Relaxed structures: ZrN

In ZrN, every Zr atom was replaced by Ti or Hf. Each began in the structure of ZrN, and the atoms and the lattice relaxed within its symmetry.

TiN (Fm-3m), held on the lattice of ZrN, relaxed in PBEsol (GPAW):
{"group": "Fm-3m", "cell": {"a": 4.544}, "sites": [["N", "4a", 0, 0, 0], ["Ti", "4b", 0, 0, 0.5]]}
